Computed properties of Mg2Zr3TiO10 (Cm)

This crystal was derived from MgTi2O5 (Cmcm) by replacing 75% of the Ti by Zr in an ordered pattern.

We optimised the atoms and lattice with plane-wave HSE06, keeping the symmetry. For comparison we relaxed it with r2SCAN and the machine-learned potential SevenNet-0+D3(BJ).

Computing times, on virtual CPUs of a shared AMD EPYC server
Method | k-points | One run
HSE06 | 5×5×2 | 1.9 min on 2 CPUs
r2SCAN | 7×7×2 | 1.8 min on 1 CPU
DD-r2SCANH | 4×4×1 | 1.9 min on 1 CPU
SevenNet-0+D3(BJ) | n/a | under 1 s on 1 CPU
One run is the wall time to compute the 16-atom cell from scratch, at fixed geometry with those k-points, plus any analysis of its bands, orbitals and charges, which differs between methods. One run of DD-r2SCANH leaves out the run for its permittivity. Semilocal runs correct the energies, forces and stresses of HSE06 for a coarse k-mesh, and a single run's time leaves them out.

The HSE06 k-mesh is coarse, which can put its gap about 0.05 eV off.

data_Mg2Zr3TiO10
_symmetry_space_group_name_H-M 'Cm'
_symmetry_Int_Tables_number 8
_cell_length_a 10.192
_cell_length_b 3.918
_cell_length_c 10.316
_cell_angle_alpha 90
_cell_angle_beta 91.15
_cell_angle_gamma 90
loop_
_atom_site_label
_atom_site_fract_x
_atom_site_fract_y
_atom_site_fract_z
O1 0.7726 0 0.2534
O2 0.2269 0 0.7398
O3 0.0499 0 0.1123
O4 0.9455 0 0.8845
O5 0.9681 0 0.6186
O6 0.0543 0 0.3949
O7 0.3031 0 0.0674
O8 0.6916 0 0.9259
O9 0.6905 0 0.5674
O10 0.3065 0 0.442
Mg1 0.1854 0 0.2536
Mg2 0.81 0 0.7429
Ti1 0.1364 0 0.5673
Zr1 0.8638 0 0.4375
Zr2 0.8621 0 0.0686
Zr3 0.1335 0 0.9241

Property | HSE06 | r2SCAN | SevenNet-0+D3(BJ)
Band gap (eV) | 5.13 | 3.77 | n/a
Formation energy (eV/atom) | −3.301 | −3.430 | −3.168
Volume per atom (Å³) | 12.87 | 12.95 | 13.13

In HSE06 the gap is indirect.

At 0 K, HSE06 finds no imaginary vibration at the zone centre, though SevenNet-0+D3(BJ) finds it unstable, with imaginary vibration at the zone centre (down to 44i cm⁻¹). Its HSE06 energy of mixing from MgTi2O5 and MgZr2O5 in the Cmcm structure is +14 meV/atom.